Crystal record: Au2NiSn (P4/mmm)

Au2NiSn was derived from Pd2CuSn (P4/mmm) by replacing Cu by Ni, then replacing Pd by Au.

Method
Structure relaxed by PBEsol in our DFT code. Relaxed separately: the hybrid HSE06 (our DFT code), the machine-learned potential SevenNet-l3i5 and r2SCAN (VASP).

Computing times, on virtual CPUs of a shared AMD EPYC server
Method | k-points | One run
PBEsol (our DFT code) | 9×9×9 | 20 s on 1 CPU
r2SCAN (VASP) | 9×9×9 | not given
HSE06 (our DFT code) | 7×7×7 | 44 s on 2 CPUs
RPA@PBEsol (VASP) | n/a | not given
SevenNet-l3i5 | n/a | under 1 s on 1 CPU
PBEsol+DMFT (w2dynamics) | 14×14×14 | not given
One run is the wall time to compute the 4-atom cell from scratch, at fixed geometry with those k-points, plus any analysis of its bands, orbitals and charges, which differs between methods. The RPA's time for a cell covers about twenty starts of its program, on the primitive cell and several k-meshes, which count as one run. DMFT's k-points and times are for primitive cells, which can have fewer atoms, and one run covers its bands and all the iterations of its loop.

A machine-learned potential finds that this structure, once disturbed, distorts and gains at least 56 meV per atom. The properties listed below are for a state with no moment on Ni. HSE06 tends to make a metal's bands too wide and its moments too large, so a GGA is often nearer to measurement. The density of states is a broadened average over interpolated bands, and can be 20% or more from the value at the Fermi level itself.

Properties
Property | Method and value
Formation energy (eV/atom) | PBEsol gives −0.015, HSE06 gives 0.001, SevenNet-l3i5 gives −0.025, r2SCAN gives 0.061
Volume per atom (Å³) | PBEsol gives 16.41, HSE06 gives 16.71, SevenNet-l3i5 gives 17.47, r2SCAN gives 16.78
Bulk modulus (GPa) | PBEsol gives 149, HSE06 gives 137, SevenNet-l3i5 gives 125, r2SCAN gives 140
Density of states at E_F (states/eV per atom) | PBEsol gives 0.65, HSE06 gives 0.34, r2SCAN gives 0.59
Shear modulus (GPa) | PBEsol gives 24, HSE06 gives 18, SevenNet-l3i5 gives 13, r2SCAN gives 22
Debye temperature from elasticity (K) | PBEsol gives 172, HSE06 gives 150, SevenNet-l3i5 gives 127, r2SCAN gives 163

It has no band gap in PBEsol. It has none in HSE06 either. Dynamical mean-field theory (PBEsol+DMFT in w2dynamics; U = 8.5 eV and J = 0.93 eV on Ni d) describes the paramagnet at 600 K. Such results depend on U and J. The paramagnet is a Fermi liquid. It has a mass enhancement of 1.4 and no large unscreened d moment.

Stability
At 0 K, PBEsol finds no imaginary vibration at the zone centre, though HSE06 finds a vibration that is very soft or unstable. The RPA's numerical error is about 5 meV per atom in a crystal with a clear gap and 15 in one without (40 in a magnetic metal), or at times three times that, so it doesn't resolve smaller differences. Its formation energies count from magnetic elements whose own energies can be 0.1 to 0.2 eV per atom off. In RPA@PBEsol (VASP), at the PBEsol geometry and so with some strain energy, this crystal's formation energy from the elements is −0.009 eV/atom.

Structure
data_Au2NiSn
_symmetry_space_group_name_H-M 'P4/mmm'
_symmetry_Int_Tables_number 123
_cell_length_a 3.973
_cell_length_b 3.973
_cell_length_c 4.158
_cell_angle_alpha 90
_cell_angle_beta 90
_cell_angle_gamma 90
loop_
_atom_site_label
_atom_site_fract_x
_atom_site_fract_y
_atom_site_fract_z
Ni1 0.5 0.5 0
Au1 0 0.5 0.5
Sn1 0 0 0